Relaxed structures: CoNi2Cu2

Biaxial strain was applied to CoNi2Cu2 in the (0001) plane. Positive strain is tensile. The atoms and the rest of the lattice relaxed, so that the only stress is the imposed one.

CoNi2Cu2 (R3m), spin-polarized, relaxed in r2SCAN:
{"group": "R3m", "cell": {"a": 2.477, "c": 30.811}, "sites": [["Co", "3a", 0, 0, 0.1986], ["Cu", "3a", 0, 0, 0.3999], ["Cu", "3a", 0, 0, 0.6004], ["Ni", "3a", 0, 0, 0.0003], ["Ni", "3a", 0, 0, 0.8007]]}

CoNi2Cu2 (R3m), -1.5% biaxial strain in the (0001) plane, spin-polarized, relaxed in r2SCAN:
{"group": "R3m", "cell": {"a": 2.439, "c": 31.091}, "sites": [["Co", "3a", 0, 0, 0.1987], ["Cu", "3a", 0, 0, 0.3999], ["Cu", "3a", 0, 0, 0.6004], ["Ni", "3a", 0, 0, 0.0003], ["Ni", "3a", 0, 0, 0.8007]]}

CoNi2Cu2 (R3m), -0.75% biaxial strain in the (0001) plane, spin-polarized, relaxed in r2SCAN:
{"group": "R3m", "cell": {"a": 2.458, "c": 30.95}, "sites": [["Co", "3a", 0, 0, 0.1987], ["Cu", "3a", 0, 0, 0.3999], ["Cu", "3a", 0, 0, 0.6004], ["Ni", "3a", 0, 0, 0.0003], ["Ni", "3a", 0, 0, 0.8007]]}

CoNi2Cu2 (R3m), -0.75% biaxial strain in the (0001) plane, spin-polarized, relaxed in PBEsol:
{"group": "R3m", "cell": {"a": 2.448, "c": 30.636}, "sites": [["Co", "3a", 0, 0, 0.8014], ["Cu", "3a", 0, 0, 0.4], ["Cu", "3a", 0, 0, 0.5998], ["Ni", "3a", 0, 0, 0.1989], ["Ni", "3a", 0, 0, 0.9999]]}

CoNi2Cu2 (R3m), +0.75% biaxial strain in the (0001) plane, spin-polarized, relaxed in r2SCAN:
{"group": "R3m", "cell": {"a": 2.495, "c": 30.672}, "sites": [["Co", "3a", 0, 0, 0.1986], ["Cu", "3a", 0, 0, 0.3999], ["Cu", "3a", 0, 0, 0.6004], ["Ni", "3a", 0, 0, 0.0003], ["Ni", "3a", 0, 0, 0.8007]]}

CoNi2Cu2 (R3m), +0.75% biaxial strain in the (0001) plane, spin-polarized, relaxed in PBEsol:
{"group": "R3m", "cell": {"a": 2.485, "c": 30.347}, "sites": [["Co", "3a", 0, 0, 0.1985], ["Cu", "3a", 0, 0, 0.4002], ["Cu", "3a", 0, 0, 0.6], ["Ni", "3a", 0, 0, 0.0001], ["Ni", "3a", 0, 0, 0.8012]]}

CoNi2Cu2 (R3m), +1.5% biaxial strain in the (0001) plane, spin-polarized, relaxed in r2SCAN:
{"group": "R3m", "cell": {"a": 2.514, "c": 30.531}, "sites": [["Co", "3a", 0, 0, 0.1986], ["Cu", "3a", 0, 0, 0.3999], ["Cu", "3a", 0, 0, 0.6005], ["Ni", "3a", 0, 0, 0.0004], ["Ni", "3a", 0, 0, 0.8007]]}

CoNi2Cu2 (R3m), +1.5% biaxial strain in the (0001) plane, spin-polarized, relaxed in PBEsol:
{"group": "R3m", "cell": {"a": 2.504, "c": 30.204}, "sites": [["Co", "3a", 0, 0, 0.8015], ["Cu", "3a", 0, 0, 0.4], ["Cu", "3a", 0, 0, 0.5998], ["Ni", "3a", 0, 0, 0.1988], ["Ni", "3a", 0, 0, 0.9999]]}

CoNi2Cu2 (R3m), +1.5% biaxial strain in the (0001) plane, other dimensions held, spin-polarized, relaxed in r2SCAN:
{"group": "R3m", "cell": {"a": 2.514, "c": 30.81}, "sites": [["Co", "3a", 0, 0, 0.1986], ["Cu", "3a", 0, 0, 0.3999], ["Cu", "3a", 0, 0, 0.6005], ["Ni", "3a", 0, 0, 0.0004], ["Ni", "3a", 0, 0, 0.8007]]}

CoNi2Cu2 (R3m), +1.5% biaxial strain in the (0001) plane, other dimensions held, spin-polarized, relaxed in PBEsol:
{"group": "R3m", "cell": {"a": 2.504, "c": 30.49}, "sites": [["Co", "3a", 0, 0, 0.8015], ["Cu", "3a", 0, 0, 0.4], ["Cu", "3a", 0, 0, 0.5998], ["Ni", "3a", 0, 0, 0.1988], ["Ni", "3a", 0, 0, 0.9999]]}
